Relaxed structures from a DFT study of interstitial Pd in GaN (P63mc)

They can include metastable forms and reference structures, such as a clean host or a free molecule. Learned potentials proposed many of the starting structures, and made any amorphous part.

A periodic cell (Ga36N36Pd, charge +2), relaxed in r2SCAN:
73
Lattice="9.5516 0 0 4.7758 8.2719 0 0 0 10.3689" pbc="T T T"
Ga 3.182 1.799 0.039
Ga 6.367 1.802 0.031
Ga 4.778 4.476 0
Ga 7.949 4.597 0.009
Ga 11.167 4.6 0.008
Ga 9.56 7.36 0.004
Pd 0.021 0.029 0.838
N 4.78 4.567 1.949
N 11.172 4.657 1.95
N 9.562 7.386 1.946
N 3.191 1.85 1.971
N 6.36 1.851 1.966
N 9.543 2.049 2.029
N 7.944 4.653 1.95
N 6.338 7.367 1.964
N 12.806 7.389 1.952
Ga 4.777 0.948 2.626
Ga 3.182 3.683 2.607
Ga 6.379 3.684 2.603
Ga 7.98 6.465 2.6
Ga 11.144 6.471 2.595
Ga 1.615 1.028 2.677
Ga 7.936 1.036 2.678
Ga 9.557 3.829 2.664
Ga 4.789 6.332 2.692
N 3.184 3.67 4.546
N 6.383 3.672 4.542
N 7.958 6.462 4.534
N 11.167 6.465 4.527
N 1.585 0.938 4.588
N 4.78 0.944 4.565
N 7.976 0.942 4.589
N 9.56 3.731 4.59
N 4.785 6.414 4.604
Ga 3.186 1.845 5.221
Ga 6.372 1.848 5.218
Ga 9.558 1.882 5.208
Ga 4.784 4.551 5.191
Ga 7.944 4.619 5.18
Ga 11.174 4.622 5.18
Ga 6.373 7.368 5.197
Ga 9.562 7.377 5.162
Ga 12.748 7.372 5.196
N 4.776 4.509 7.12
N 7.942 4.585 7.117
N 11.164 4.586 7.118
N 9.555 7.348 7.104
N 3.163 1.8 7.181
N 6.38 1.806 7.173
N 9.551 1.846 7.166
N 6.364 7.33 7.152
N 12.742 7.334 7.15
Ga 9.553 3.708 7.71
Ga 4.776 6.346 7.682
Ga 7.986 6.413 7.708
Ga 11.124 6.415 7.711
Ga 1.56 0.89 7.783
Ga 4.774 0.899 7.78
Ga 7.982 0.898 7.773
Ga 3.174 3.643 7.784
Ga 6.378 3.646 7.783
N 4.785 6.239 9.61
N 4.774 0.903 9.735
N 3.155 3.617 9.741
N 6.404 3.623 9.739
N 9.557 3.822 9.657
N 8.052 6.384 9.664
N 11.075 6.392 9.667
N 1.534 0.874 9.814
N 8.009 0.886 9.788
Ga 6.459 7.111 10.178
Ga 12.665 7.139 10.167
Ga 9.534 2.145 10.349

A periodic cell (Ga36N36Pd, charge +2, atomic moments summing to 1.8 μB), relaxed in r2SCAN:
73
Lattice="9.5516 0 0 4.7758 8.2719 0 0 0 10.3689" pbc="T T T"
Ga 3.198 1.835 0.013
Ga 6.369 1.833 0.012
Ga 4.782 4.553 0.001
Ga 7.962 4.572 0.003
Ga 11.15 4.571 0.001
Pd 9.542 0.431 0.838
N 4.778 4.578 1.94
N 7.962 4.596 1.945
N 11.147 4.597 1.942
N 9.554 7.354 1.938
N 3.187 1.832 1.957
N 6.372 1.834 1.958
N 6.373 7.36 1.956
N 12.74 7.368 1.951
N 9.558 1.841 2.38
Ga 4.779 0.917 2.586
Ga 3.188 3.672 2.585
Ga 6.367 3.674 2.587
Ga 9.555 3.716 2.621
Ga 4.78 6.382 2.615
Ga 7.987 6.425 2.591
Ga 11.122 6.428 2.589
Ga 1.688 0.939 2.757
Ga 7.872 0.951 2.766
N 4.783 0.914 4.531
N 3.197 3.668 4.527
N 6.366 3.67 4.53
N 4.783 6.42 4.546
N 7.97 6.435 4.526
N 11.148 6.436 4.523
N 9.557 3.691 4.591
N 1.625 0.902 4.679
N 7.939 0.904 4.683
Ga 7.94 4.602 5.148
Ga 11.176 4.601 5.147
Ga 9.558 1.846 5.184
Ga 3.23 1.853 5.199
Ga 6.333 1.854 5.203
Ga 4.78 4.58 5.183
Ga 6.38 7.308 5.187
Ga 12.739 7.309 5.189
Ga 9.558 7.357 5.169
N 3.215 1.838 7.14
N 6.34 1.841 7.143
N 4.777 4.568 7.133
N 7.919 4.605 7.088
N 11.185 4.603 7.087
N 6.368 7.298 7.13
N 9.553 7.35 7.121
N 12.74 7.298 7.131
N 9.554 1.846 7.256
Ga 1.672 0.851 7.644
Ga 7.885 0.853 7.647
Ga 9.551 3.814 7.623
Ga 7.976 6.417 7.747
Ga 11.13 6.416 7.744
Ga 4.778 0.905 7.796
Ga 3.19 3.668 7.777
Ga 6.364 3.669 7.778
Ga 4.779 6.391 7.759
Ga 9.567 1.973 9.477
N 9.555 3.798 9.61
N 1.655 0.88 9.652
N 4.783 0.907 9.742
N 7.913 0.879 9.651
N 3.18 3.661 9.728
N 6.383 3.66 9.728
N 4.784 6.394 9.716
N 8.016 6.387 9.694
N 11.096 6.386 9.692
Ga 6.467 7.232 10.294
Ga 12.647 7.221 10.284
Ga 9.556 7.349 10.367

A periodic cell (Ga36N36Pd, charge +4), relaxed in r2SCAN:
73
Lattice="9.5516 0 0 4.7758 8.2719 0 0 0 10.3689" pbc="T T T"
Ga 4.781 4.562 0.041
Ga 7.961 4.557 0.017
Ga 11.147 4.555 0.015
Ga 9.556 7.353 0.005
Ga 3.209 1.856 0.071
Ga 6.353 1.853 0.071
Pd 9.548 0.221 0.802
N 6.315 7.417 1.927
N 9.553 7.368 1.945
N 12.796 7.423 1.92
N 3.195 1.844 2
N 6.363 1.846 2.001
N 4.777 4.586 1.97
N 7.953 4.595 1.954
N 11.155 4.591 1.952
N 9.56 1.735 2.205
Ga 4.779 0.93 2.636
Ga 3.198 3.675 2.634
Ga 6.357 3.677 2.634
Ga 9.551 3.681 2.577
Ga 8.01 6.41 2.605
Ga 11.09 6.408 2.606
Ga 4.778 6.357 2.673
Ga 1.702 0.961 2.788
Ga 7.858 0.968 2.793
N 9.554 3.651 4.542
N 7.958 6.442 4.524
N 11.153 6.439 4.521
N 4.781 0.926 4.572
N 3.203 3.67 4.567
N 6.357 3.672 4.568
N 4.78 6.427 4.581
N 1.614 0.915 4.693
N 7.945 0.916 4.698
Ga 7.943 4.591 5.141
Ga 11.168 4.589 5.142
Ga 9.556 1.84 5.236
Ga 3.224 1.857 5.241
Ga 6.335 1.859 5.243
Ga 4.78 4.587 5.227
Ga 6.375 7.32 5.209
Ga 12.737 7.319 5.21
Ga 9.556 7.369 5.173
N 7.925 4.597 7.082
N 11.175 4.593 7.082
N 9.552 7.359 7.119
N 3.204 1.839 7.194
N 6.347 1.841 7.198
N 4.774 4.588 7.186
N 6.372 7.308 7.161
N 12.732 7.307 7.163
N 9.552 1.844 7.312
Ga 1.665 0.852 7.675
Ga 7.888 0.853 7.671
Ga 9.549 3.826 7.651
Ga 7.991 6.408 7.721
Ga 11.112 6.406 7.72
Ga 4.776 0.905 7.82
Ga 3.184 3.678 7.8
Ga 6.366 3.679 7.802
Ga 4.777 6.416 7.773
Ga 9.555 1.986 9.502
N 9.552 3.792 9.639
N 8.06 6.355 9.673
N 11.05 6.354 9.673
N 1.599 0.878 9.781
N 4.781 0.91 9.77
N 7.961 0.87 9.779
N 3.183 3.671 9.752
N 6.376 3.669 9.754
N 4.78 6.477 9.784
Ga 6.562 7.194 10.268
Ga 12.551 7.186 10.259

A periodic cell (Ga36N36Pd), relaxed in r2SCAN:
73
Lattice="9.5516 0 0 4.7758 8.2719 0 0 0 10.3689" pbc="T T T"
Ga 7.979 4.605 0.001
Pd 0.059 0.033 1.381
N 3.227 1.859 1.93
N 6.344 1.861 1.933
N 4.787 4.557 1.933
N 7.977 4.601 1.948
N 11.158 4.601 1.945
N 9.567 7.359 1.945
N 9.52 2.059 1.984
N 6.542 7.205 1.988
N 12.59 7.259 1.993
Ga 4.789 0.916 2.578
Ga 3.189 3.685 2.578
Ga 6.391 3.687 2.58
Ga 9.567 3.774 2.636
Ga 8.054 6.393 2.635
Ga 11.09 6.4 2.631
Ga 1.713 0.984 2.662
Ga 7.87 0.981 2.654
Ga 4.788 6.319 2.655
N 4.795 0.926 4.53
N 3.201 3.687 4.53
N 6.386 3.685 4.533
N 1.625 0.936 4.574
N 7.965 0.933 4.572
N 9.571 3.707 4.574
N 4.792 6.428 4.572
N 7.998 6.433 4.574
N 11.146 6.434 4.57
Ga 3.223 1.859 5.191
Ga 6.369 1.856 5.191
Ga 9.568 1.859 5.164
Ga 4.793 4.585 5.192
Ga 7.97 4.6 5.197
Ga 11.17 4.602 5.199
Ga 6.395 7.354 5.165
Ga 9.572 7.371 5.199
Ga 12.743 7.356 5.171
N 3.209 1.85 7.124
N 9.561 1.847 7.112
N 6.367 1.85 7.127
N 4.788 4.584 7.127
N 7.964 4.595 7.132
N 11.163 4.595 7.135
N 6.383 7.352 7.112
N 9.564 7.366 7.135
N 12.741 7.353 7.118
Ga 1.609 0.926 7.728
Ga 7.964 0.926 7.737
Ga 9.562 3.686 7.748
Ga 4.786 6.43 7.736
Ga 7.976 6.434 7.748
Ga 4.788 0.925 7.78
Ga 3.197 3.679 7.78
Ga 6.38 3.68 7.781
Ga 11.149 6.435 7.754
N 1.637 0.944 9.658
N 4.793 0.924 9.726
N 7.947 0.945 9.671
N 3.197 3.687 9.726
N 6.389 3.687 9.727
N 9.569 3.731 9.687
N 4.793 6.408 9.67
N 8.017 6.419 9.687
N 11.132 6.426 9.694
Ga 3.199 1.846 10.345
Ga 9.566 1.928 10.288
Ga 6.454 7.318 10.286
Ga 12.695 7.328 10.302
Ga 6.382 1.848 10.351
Ga 4.792 4.601 10.351
Ga 11.16 4.607 10.367
Ga 9.571 7.36 10.366

A periodic cell (Ga36N36Pd, charge +1, atomic moments summing to 0.9 μB), relaxed in r2SCAN:
73
Lattice="9.5516 0 0 4.7758 8.2719 0 0 0 10.3689" pbc="T T T"
Ga 3.19 1.837 0.005
Ga 7.97 4.601 0.005
Ga 11.169 4.608 0.003
Ga 9.575 7.365 0.002
Pd 0.063 0.039 1.103
N 6.354 1.858 1.943
N 4.788 4.565 1.939
N 7.977 4.609 1.949
N 11.173 4.623 1.95
N 9.588 7.363 1.949
N 3.209 1.849 1.95
N 9.534 2.017 2.004
N 6.493 7.25 2.002
N 12.715 7.334 1.998
Ga 4.786 0.926 2.596
Ga 3.195 3.679 2.594
Ga 6.39 3.686 2.588
Ga 9.572 3.778 2.641
Ga 8.049 6.406 2.638
Ga 11.141 6.432 2.621
Ga 1.676 0.974 2.672
Ga 7.899 1.01 2.671
Ga 4.817 6.326 2.671
N 4.789 0.931 4.541
N 3.2 3.679 4.54
N 6.387 3.685 4.534
N 1.609 0.929 4.581
N 7.973 0.941 4.584
N 9.575 3.709 4.574
N 4.8 6.429 4.584
N 7.997 6.44 4.571
N 11.165 6.446 4.554
Ga 3.208 1.851 5.203
Ga 6.365 1.858 5.196
Ga 9.571 1.867 5.191
Ga 4.793 4.577 5.194
Ga 7.967 4.601 5.19
Ga 11.177 4.61 5.191
Ga 6.399 7.356 5.189
Ga 9.579 7.374 5.191
Ga 12.754 7.363 5.182
N 6.359 1.846 7.133
N 9.559 1.85 7.142
N 4.783 4.568 7.129
N 7.957 4.591 7.125
N 11.166 4.598 7.128
N 6.384 7.348 7.139
N 9.568 7.364 7.128
N 12.744 7.353 7.129
N 3.185 1.833 7.15
Ga 7.954 0.928 7.731
Ga 9.563 3.705 7.726
Ga 4.785 6.41 7.719
Ga 7.991 6.425 7.728
Ga 11.146 6.432 7.739
Ga 1.589 0.913 7.763
Ga 4.779 0.921 7.781
Ga 3.19 3.67 7.78
Ga 6.377 3.675 7.781
N 1.594 0.916 9.745
N 4.775 0.92 9.732
N 7.931 0.951 9.677
N 3.184 3.667 9.731
N 6.388 3.68 9.731
N 9.569 3.776 9.672
N 4.792 6.371 9.659
N 8.05 6.399 9.674
N 11.118 6.417 9.689
Ga 6.491 7.223 10.249
Ga 12.671 7.3 10.228
Ga 9.516 2.018 10.255
Ga 6.359 1.846 10.363
Ga 4.782 4.57 10.358

A periodic cell (Ga36N36Pd, charge +3, atomic moments summing to 0.9 μB), relaxed in r2SCAN:
73
Lattice="9.5516 0 0 4.7758 8.2719 0 0 0 10.3689" pbc="T T T"
Ga 6.329 1.85 0.037
Ga 4.771 4.568 0.031
Ga 7.958 4.564 0.022
Ga 11.143 4.559 0.018
Ga 9.552 7.352 0.012
Ga 3.183 1.852 0.066
Pd 9.548 0.288 0.821
N 12.813 7.431 1.933
N 3.196 1.837 1.997
N 6.369 1.844 1.979
N 4.781 4.585 1.965
N 7.976 4.582 1.96
N 11.168 4.599 1.957
N 6.41 7.341 1.98
N 9.578 7.36 1.952
N 9.582 1.771 2.258
Ga 4.784 0.922 2.623
Ga 3.203 3.67 2.629
Ga 6.369 3.68 2.615
Ga 9.571 3.685 2.597
Ga 8.027 6.403 2.626
Ga 11.13 6.427 2.6
Ga 4.815 6.37 2.657
Ga 1.709 0.92 2.778
Ga 7.875 0.985 2.784
N 11.164 6.438 4.524
N 4.778 0.918 4.562
N 3.206 3.666 4.566
N 6.366 3.675 4.552
N 9.565 3.662 4.564
N 4.792 6.425 4.575
N 7.982 6.431 4.552
N 1.619 0.903 4.691
N 7.944 0.916 4.693
Ga 3.22 1.849 5.239
Ga 9.563 1.84 5.225
Ga 6.329 1.861 5.22
Ga 4.785 4.585 5.215
Ga 7.951 4.588 5.155
Ga 11.176 4.594 5.151
Ga 6.39 7.314 5.215
Ga 12.748 7.316 5.202
Ga 9.568 7.362 5.185
N 7.922 4.597 7.097
N 11.172 4.595 7.092
N 12.731 7.301 7.147
N 9.553 7.354 7.132
N 3.186 1.835 7.192
N 6.317 1.851 7.16
N 4.77 4.584 7.17
N 6.37 7.31 7.168
N 9.536 1.843 7.289
Ga 7.856 0.857 7.644
Ga 1.64 0.857 7.697
Ga 9.548 3.812 7.654
Ga 7.983 6.41 7.743
Ga 11.118 6.408 7.738
Ga 4.763 0.906 7.817
Ga 3.182 3.675 7.799
Ga 6.359 3.677 7.798
Ga 4.774 6.411 7.778
Ga 9.479 1.971 9.518
N 9.546 3.785 9.641
N 7.861 0.879 9.657
N 6.369 3.676 9.75
N 8.039 6.369 9.692
N 11.065 6.364 9.691
N 1.575 0.892 9.787
N 4.748 0.909 9.766
N 3.176 3.669 9.751
N 4.777 6.453 9.767
Ga 6.529 7.194 10.326
Ga 12.579 7.229 10.252

A periodic cell (Ga36N36Pd, charge +4), relaxed in r2SCAN:
73
Lattice="9.5516 0 0 4.7758 8.2719 0 0 0 10.3689" pbc="T T T"
Ga 4.764 4.576 0.023
Ga 7.96 4.577 0.022
Ga 6.362 7.343 0.021
N 3.049 1.895 1.882
N 9.665 1.891 1.88
N 11.136 4.432 1.882
N 6.361 1.776 2.034
N 4.762 4.573 1.982
N 7.955 4.572 1.981
N 6.356 7.339 1.98
N 9.574 7.352 2.03
N 12.691 7.359 2.032
Ga 4.519 1.036 2.446
Ga 8.192 1.038 2.436
Ga 11.127 6.135 2.445
Ga 1.581 0.884 2.606
Ga 3.189 3.667 2.613
Ga 9.528 3.664 2.608
Ga 6.357 3.694 2.655
Ga 4.796 6.394 2.656
Ga 7.914 6.395 2.655
Pd 11.138 8.253 3.38
N 1.588 0.89 4.548
N 4.819 0.866 4.533
N 7.905 0.874 4.53
N 9.536 3.669 4.549
N 11.13 6.481 4.538
N 3.183 3.665 4.553
N 6.358 3.679 4.582
N 4.784 6.408 4.582
N 7.936 6.407 4.581
Ga 3.132 1.852 5.218
Ga 9.598 1.854 5.219
Ga 11.139 4.529 5.218
Ga 4.777 4.586 5.242
Ga 7.94 4.587 5.241
Ga 6.361 7.322 5.241
Ga 6.362 1.93 5.322
Ga 9.45 7.283 5.32
Ga 12.822 7.286 5.322
N 3.184 1.813 7.132
N 9.531 1.815 7.132
N 11.132 4.594 7.133
N 6.356 1.825 7.216
N 4.775 4.582 7.175
N 7.936 4.583 7.173
N 6.355 7.321 7.173
N 9.534 7.333 7.214
N 12.73 7.334 7.216
Ga 1.58 0.88 7.77
Ga 4.761 0.903 7.821
Ga 7.952 0.904 7.822
Ga 3.188 3.668 7.768
Ga 6.356 3.674 7.84
Ga 9.523 3.67 7.769
Ga 4.777 6.405 7.838
Ga 7.934 6.408 7.838
Ga 11.132 6.415 7.82
N 1.588 0.889 9.704
N 3.189 3.669 9.704
N 9.535 3.67 9.704
N 4.762 0.91 9.78
N 7.964 0.911 9.783
N 6.362 3.658 9.8
N 4.768 6.42 9.797
N 7.956 6.419 9.796
N 11.139 6.412 9.78
Ga 3.141 1.847 10.293
Ga 6.362 1.817 10.345
Ga 9.587 1.848 10.292
Ga 11.139 4.54 10.292
Ga 9.551 7.342 10.344
Ga 12.727 7.342 10.344

A periodic cell (Ga36N36Pd, charge +3, atomic moments summing to 0.9 μB), relaxed in r2SCAN:
73
Lattice="9.5516 0 0 4.7758 8.2719 0 0 0 10.3689" pbc="T T T"
Ga 4.771 4.54 0.043
Ga 7.948 4.587 0.025
Ga 11.162 4.591 0.021
Ga 9.558 7.364 0.018
Ga 3.195 1.837 0.068
Ga 6.334 1.846 0.051
Pd 0.014 0.007 0.819
N 12.802 7.391 1.947
N 3.199 1.845 1.995
N 6.356 1.849 1.985
N 9.555 1.881 1.989
N 4.78 4.572 1.98
N 7.961 4.603 1.966
N 11.165 4.609 1.963
N 6.373 7.352 1.976
N 9.568 7.367 1.961
Ga 4.779 0.933 2.645
Ga 3.195 3.671 2.643
Ga 6.369 3.675 2.639
Ga 9.561 3.745 2.648
Ga 8.011 6.416 2.638
Ga 11.123 6.424 2.622
Ga 1.667 0.974 2.717
Ga 7.894 0.997 2.718
Ga 4.799 6.329 2.718
N 11.166 6.447 4.543
N 1.596 0.922 4.618
N 4.778 0.934 4.581
N 7.962 0.931 4.62
N 3.195 3.668 4.578
N 6.37 3.673 4.574
N 9.56 3.683 4.569
N 4.786 6.424 4.62
N 7.964 6.441 4.56
Ga 3.193 1.843 5.247
Ga 6.357 1.849 5.241
Ga 9.559 1.852 5.229
Ga 4.781 4.572 5.235
Ga 7.951 4.593 5.189
Ga 11.168 4.597 5.185
Ga 6.38 7.353 5.226
Ga 9.563 7.373 5.182
Ga 12.745 7.358 5.222
N 7.943 4.582 7.126
N 11.154 4.584 7.122
N 9.551 7.36 7.12
N 3.165 1.821 7.207
N 6.358 1.831 7.194
N 9.546 1.842 7.187
N 4.77 4.571 7.183
N 6.371 7.338 7.184
N 12.729 7.343 7.18
Ga 9.549 3.711 7.714
Ga 4.773 6.41 7.746
Ga 7.991 6.408 7.713
Ga 11.11 6.41 7.712
Ga 1.568 0.9 7.779
Ga 4.767 0.908 7.803
Ga 7.954 0.915 7.76
Ga 3.173 3.666 7.803
Ga 6.368 3.67 7.804
N 9.554 3.815 9.668
N 4.778 6.391 9.743
N 8.078 6.363 9.668
N 11.045 6.373 9.669
N 1.541 0.882 9.832
N 4.763 0.91 9.76
N 7.961 0.915 9.774
N 3.169 3.655 9.76
N 6.377 3.668 9.76
Ga 6.569 7.167 10.244
Ga 12.552 7.219 10.19
Ga 9.516 2.117 10.271

A periodic cell (Ga36N36Pd, charge +2, atomic moments summing to 1.8 μB), relaxed in r2SCAN:
73
Lattice="9.5516 0 0 4.7758 8.2719 0 0 0 10.3689" pbc="T T T"
Ga 6.359 1.83 0.014
Ga 4.788 4.59 0.025
Ga 7.928 4.588 0.026
Ga 6.358 7.31 0.025
Ga 9.529 7.328 0.018
Ga 12.733 7.327 0.015
Pd 1.577 2.728 0.889
N 3.208 1.796 1.998
N 6.355 1.818 1.957
N 9.502 1.791 1.996
N 4.779 4.583 1.967
N 7.93 4.582 1.967
N 11.132 4.611 1.995
N 6.355 7.309 1.966
N 9.537 7.326 1.96
N 12.722 7.325 1.958
Ga 4.802 0.871 2.631
Ga 7.907 0.871 2.631
Ga 6.353 3.658 2.618
Ga 4.765 6.41 2.618
Ga 7.944 6.409 2.62
Ga 11.129 6.452 2.634
Ga 1.579 0.801 2.698
Ga 3.252 3.699 2.697
Ga 9.457 3.697 2.697
N 1.583 0.893 4.606
N 4.769 0.899 4.562
N 7.948 0.898 4.561
N 3.181 3.66 4.606
N 6.357 3.663 4.558
N 9.536 3.66 4.605
N 4.771 6.413 4.558
N 7.946 6.412 4.56
N 11.135 6.414 4.562
Ga 3.182 1.814 5.207
Ga 6.359 1.833 5.184
Ga 9.535 1.814 5.208
Ga 4.781 4.586 5.218
Ga 7.934 4.585 5.217
Ga 11.134 4.583 5.208
Ga 6.358 7.315 5.218
Ga 9.533 7.327 5.184
Ga 12.736 7.327 5.185
N 6.351 1.829 7.122
N 9.525 7.322 7.122
N 12.73 7.321 7.123
N 3.175 1.812 7.162
N 9.53 1.811 7.163
N 4.766 4.577 7.165
N 7.939 4.576 7.165
N 11.127 4.578 7.162
N 6.352 7.325 7.166
Ga 4.787 0.879 7.716
Ga 7.916 0.88 7.714
Ga 11.127 6.439 7.719
Ga 1.578 0.892 7.752
Ga 3.173 3.657 7.751
Ga 6.352 3.653 7.79
Ga 9.531 3.657 7.753
Ga 4.759 6.413 7.791
Ga 7.944 6.412 7.791
N 4.864 0.841 9.669
N 7.852 0.842 9.667
N 1.581 0.884 9.739
N 3.191 3.666 9.736
N 6.358 3.651 9.745
N 9.526 3.666 9.739
N 4.76 6.418 9.746
N 7.953 6.416 9.746
N 11.13 6.526 9.672
Ga 3.369 1.717 10.23
Ga 9.352 1.71 10.219
Ga 11.137 4.794 10.241

A periodic cell (Ga36N36Pd, charge +1, atomic moments summing to 0.9 μB), relaxed in r2SCAN:
73
Lattice="9.5516 0 0 4.7758 8.2719 0 0 0 10.3689" pbc="T T T"
Ga 3.185 1.837 0.019
Ga 6.377 1.816 0.016
Ga 9.547 1.803 0.012
Ga 4.788 4.589 0.021
Ga 11.126 4.583 0.019
Ga 12.732 7.325 0.022
Ga 6.362 7.364 0.008
Ga 9.552 7.364 0.007
Pd 8.027 3.794 0.896
N 3.181 1.814 1.962
N 6.344 1.79 1.987
N 9.565 1.794 1.996
N 4.776 4.563 1.969
N 11.144 4.562 1.972
N 6.373 7.32 1.959
N 9.532 7.313 1.955
N 12.731 7.32 1.963
Ga 1.608 0.884 2.599
Ga 4.754 0.879 2.597
Ga 7.952 0.879 2.612
Ga 3.184 3.649 2.599
Ga 4.773 6.406 2.595
Ga 11.138 6.406 2.592
N 7.944 4.589 2.73
Ga 7.951 6.474 2.687
Ga 6.254 3.596 2.75
Ga 9.671 3.605 2.777
N 1.594 0.919 4.54
N 4.768 0.917 4.539
N 3.18 3.66 4.549
N 4.766 6.418 4.542
N 11.149 6.419 4.54
N 7.957 0.897 4.558
N 6.298 3.627 4.7
N 9.61 3.634 4.711
N 7.959 6.51 4.674
Ga 7.948 4.6 5.012
Ga 3.183 1.827 5.196
Ga 6.359 1.778 5.208
Ga 9.553 1.776 5.208
Ga 4.728 4.602 5.215
Ga 11.188 4.606 5.218
Ga 12.733 7.335 5.198
Ga 6.319 7.377 5.175
Ga 9.597 7.376 5.179
N 6.373 1.784 7.146
N 9.535 1.782 7.143
N 6.285 7.397 7.108
N 9.618 7.393 7.112
N 3.18 1.828 7.157
N 4.732 4.604 7.158
N 7.947 4.634 7.233
N 11.17 4.602 7.157
N 12.728 7.329 7.152
Ga 7.95 6.633 7.541
Ga 6.287 3.612 7.635
Ga 9.612 3.612 7.625
Ga 1.583 0.925 7.811
Ga 4.776 0.923 7.814
Ga 7.953 0.88 7.804
Ga 3.176 3.662 7.82
Ga 4.76 6.43 7.807
Ga 11.146 6.428 7.808
Ga 7.948 4.833 9.297
N 7.955 6.668 9.539
N 6.346 3.664 9.646
N 9.577 3.652 9.621
N 7.959 0.884 9.747
N 1.587 0.932 9.751
N 4.785 0.935 9.755
N 3.184 3.675 9.763
N 4.784 6.422 9.754
N 11.131 6.418 9.755

A periodic cell (Ga36N36Pd, charge +1, atomic moments summing to 0.9 μB), relaxed in r2SCAN:
73
Lattice="9.5516 0 0 4.7758 8.2719 0 0 0 10.3689" pbc="T T T"
Ga 9.539 1.86 0.03
Ga 4.763 4.627 0.03
Ga 7.95 4.604 0.046
Ga 11.131 4.616 0.035
Ga 6.345 7.362 0.018
Ga 12.743 7.355 0.026
Ga 4.589 0.883 1.522
N 3.039 1.921 1.796
N 6.439 1.889 1.775
N 9.515 7.259 1.809
N 9.551 1.862 1.974
N 4.765 4.601 1.976
N 7.947 4.605 1.987
N 11.133 4.624 1.976
N 6.354 7.367 1.967
N 12.732 7.359 1.972
Ga 1.583 0.933 2.594
Ga 7.985 0.927 2.567
Ga 3.172 3.685 2.596
Ga 6.356 3.677 2.592
Ga 9.547 3.7 2.607
Ga 4.767 6.438 2.612
Ga 7.944 6.447 2.598
Ga 11.117 6.472 2.599
Pd 5.567 1.079 3.526
N 1.604 0.941 4.544
N 7.948 0.958 4.585
N 3.185 3.677 4.553
N 6.377 3.701 4.582
N 9.554 3.701 4.551
N 4.768 6.455 4.553
N 7.968 6.466 4.551
N 11.126 6.46 4.564
Ga 9.574 1.875 5.183
Ga 4.77 4.618 5.189
Ga 7.977 4.633 5.184
Ga 11.145 4.61 5.176
Ga 6.363 7.37 5.181
Ga 12.729 7.371 5.195
N 4.773 0.92 5.322
Ga 3.135 1.879 5.283
Ga 9.536 7.291 5.327
Ga 6.495 1.983 5.503
N 9.537 1.859 7.127
N 4.767 4.615 7.136
N 7.952 4.599 7.131
N 11.128 4.604 7.12
N 6.35 7.36 7.125
N 12.73 7.365 7.141
N 3.115 1.882 7.261
N 9.537 7.281 7.295
N 6.415 1.891 7.392
Ga 4.748 0.913 7.656
Ga 1.538 0.911 7.771
Ga 8.015 0.901 7.824
Ga 3.167 3.736 7.773
Ga 9.543 3.693 7.784
Ga 6.36 3.769 7.834
Ga 4.765 6.447 7.785
Ga 7.903 6.413 7.789
Ga 11.174 6.412 7.786
N 1.521 0.905 9.705
N 7.997 0.901 9.745
N 9.542 3.695 9.745
N 3.171 3.765 9.708
N 4.769 6.447 9.739
N 7.895 6.41 9.722
N 11.189 6.421 9.72
N 4.732 0.924 9.825
N 6.354 3.743 9.754
Ga 3.029 1.944 10.174
Ga 6.433 1.891 10.187
Ga 9.543 7.22 10.186

A periodic cell (Ga36N36Pd), relaxed in r2SCAN:
73
Lattice="9.5516 0 0 4.7758 8.2719 0 0 0 10.3689" pbc="T T T"
Ga 3.185 1.836 0.009
Ga 6.351 1.79 0.006
Ga 9.555 1.778 0.026
Ga 4.72 4.613 0.002
Ga 11.194 4.619 0.04
Ga 12.729 7.351 0.002
N 6.355 1.782 1.937
N 4.685 4.634 1.93
N 6.28 7.403 1.925
N 9.595 7.393 1.932
N 3.172 1.84 1.971
N 9.528 1.794 1.954
N 7.909 4.631 2.037
N 11.154 4.62 1.966
N 12.711 7.352 1.957
Ga 6.233 3.623 2.397
Ga 9.576 3.643 2.433
Ga 7.936 6.595 2.376
Ga 1.571 0.935 2.628
Ga 4.767 0.927 2.634
Ga 7.942 0.906 2.614
Ga 3.154 3.679 2.634
Ga 4.741 6.445 2.607
Ga 11.134 6.439 2.622
Ga 7.803 4.775 4.186
N 6.217 3.665 4.352
N 9.581 3.651 4.384
N 7.927 6.646 4.352
N 1.579 0.943 4.567
N 4.786 0.943 4.574
N 7.947 0.911 4.556
N 3.149 3.686 4.574
N 4.759 6.447 4.556
N 11.119 6.434 4.567
Ga 3.181 1.847 5.197
Ga 9.536 1.831 5.199
Ga 6.387 1.9 5.185
Ga 4.752 4.602 5.176
Ga 11.089 4.59 5.194
Ga 6.351 7.375 5.182
Ga 9.527 7.362 5.179
Ga 12.711 7.355 5.197
Pd 8.342 3.891 6.138
N 3.196 1.822 7.143
N 4.795 4.58 7.13
N 6.387 7.322 7.133
N 9.542 7.328 7.133
N 12.735 7.343 7.138
N 6.361 1.821 7.151
N 9.6 1.786 7.205
N 11.19 4.577 7.163
Ga 1.63 0.878 7.785
Ga 4.777 0.896 7.765
Ga 7.968 0.908 7.781
Ga 3.216 3.658 7.772
Ga 4.778 6.422 7.761
Ga 11.146 6.419 7.769
Ga 6.31 3.636 7.88
Ga 7.965 6.468 7.861
Ga 9.726 3.614 8.009
N 7.953 4.597 7.982
N 1.599 0.922 9.729
N 4.765 0.92 9.711
N 7.953 0.911 9.73
N 3.174 3.664 9.72
N 4.762 6.435 9.71
N 11.144 6.433 9.721
N 6.277 3.63 9.867
N 9.625 3.635 9.931
N 7.955 6.526 9.858
Ga 7.94 4.602 10.152
Ga 6.321 7.38 10.362
Ga 9.585 7.385 10.368
